Relaxed structures: MnPdTe2

Films of MnPdTe2 with (11-20) faces were cut to different thicknesses. Each has the bulk's composition, and bare surfaces. The in-plane lattice was held at the bulk's, and all atoms relaxed.

MnPdTe2 (P-3m1), spin-polarized, relaxed in PBEsol (VASP):
{"group": "P-3m1", "cell": {"a": 4.127, "c": 5.692}, "sites": [["Mn", "1b", 0, 0, 0.5], ["Pd", "1a", 0, 0, 0], ["Te", "2d", "1/3", "2/3", 0.2549]]}

The (11-20) surface of MnPdTe2 (P-3m1), 4.1 Å film, spin-polarized, relaxed in PBEsol (VASP):
8
Lattice="5.6922 0 0 0 7.1486 0 0 0 15.0636" pbc="T T F"
Te 4.227 1.787 6.211
Te 1.465 5.361 6.211
Pd 0 0 7.532
Mn 2.846 0 7.532
Pd 0 3.574 7.532
Mn 2.846 3.574 7.532
Te 1.465 1.787 8.853
Te 4.227 5.361 8.853

The (11-20) surface of MnPdTe2 (P-3m1), 6.2 Å film, spin-polarized, relaxed in PBEsol (VASP):
12
Lattice="5.6922 0 0 0 7.1486 0 0 0 17.1272" pbc="T T F"
Te 4.205 1.328 6.457
Te 1.487 5.82 6.457
Pd 0 3.574 6.774
Mn 2.846 3.574 6.799
Pd 0 0 8.564
Mn 2.846 0 8.564
Te 1.425 2.246 8.564
Te 4.267 4.903 8.564
Mn 2.846 3.574 10.328
Pd 0 3.574 10.353
Te 4.205 1.328 10.67
Te 1.487 5.82 10.67

The (11-20) surface of MnPdTe2 (P-3m1), 8.3 Å film, spin-polarized, relaxed in PBEsol (VASP):
16
Lattice="5.6922 0 0 0 7.1486 0 0 0 19.1909" pbc="T T F"
Te 4.241 1.406 6.381
Te 1.451 5.743 6.381
Pd 0 3.574 6.947
Mn 2.846 3.574 6.959
Mn 2.846 0 8.254
Pd 0 0 8.385
Te 1.464 2.309 8.77
Te 4.228 4.839 8.77
Te 4.228 1.265 10.421
Te 1.464 5.884 10.421
Pd 0 3.574 10.806
Mn 2.846 3.574 10.937
Pd 0 0 12.244
Mn 2.846 0 12.232
Te 1.451 2.169 12.81
Te 4.241 4.98 12.81
